Ti4MoSi3 (Cmmm)

The starting structure is that of TiSi (Cmmm), with 1/4 of the Si replaced by Mo in one ordered arrangement.

Structure relaxed by r2SCAN in the program VASP. Also run on that structure: LDA (VASP). Relaxed separately: PBEsol (GPAW) and the machine-learned potential PET-OMAD-S.

Computing times, on virtual CPUs of a shared Intel Xeon server
Method | k-points | One run
r2SCAN (VASP) | 7×11×7 | not given
r2SCAN (GPAW) | 7×11×7 | 3.7 min on 8 CPUs
PBEsol (GPAW) | 7×11×7 | 2.4 min on 4 CPUs
LDA (VASP) | 7×11×7 | not given
rMS-RPBEl (VASP) | 7×11×7 | not given
LAK (VASP) | 7×11×7 | not given
PET-OMAD-S | n/a | under 1 s on 1 CPU
PBEsol+DMFT (w2dynamics) | 10×6×6 | not given
One run is the wall time to compute the 8-atom cell from scratch, at fixed geometry with those k-points, plus any analysis of its bands, orbitals and charges, which differs between methods. DMFT's k-points and times are for primitive cells, which can have fewer atoms, and one run covers its bands and all the iterations of its loop.

The density of states is a broadened average over interpolated bands, and can be 20% or more from the value at the Fermi level itself. The k-mesh alone can make changes of about 3% in the density of states, so its trend here is hardly resolved.

{"space_group": "Cmmm (No. 65)", "abc_angstrom": [5.644, 11.639, 3.596], "angles": [90, 90, 90], "sites": [["Si", "2c", 0, 0.5, 0.5], ["Si", "4j", 0, 0.239, 0.5], ["Ti", "8p", 0.257, 0.128, 0], ["Mo", "2d", 0, 0, 0.5]]}

Property | r2SCAN | PBEsol | PET-OMAD-S | LDA
Formation energy (eV/atom) | −0.547 | −0.599 | −0.600 | n/a
Volume per atom (Å³) | 14.76 | 14.47 | 14.48 | n/a
Density of states at E_F (states/eV per atom) | 0.83 | 0.89 | n/a | 0.91

It has no band gap in r2SCAN, and the states at the Fermi level are mainly Ti d. Dynamical mean-field theory (PBEsol+DMFT in w2dynamics; U = 3.2 eV and J = 0.53 eV on Mo d; U = 3.7 eV and J = 0.57 eV on Ti d) describes the paramagnet at 600 K. Such results depend on U and J. The paramagnet is a Fermi liquid. It has a mass enhancement of 1.2 and no large unscreened d moment.

At 0 K, PET-OMAD-S finds almost no stiffness against one strain.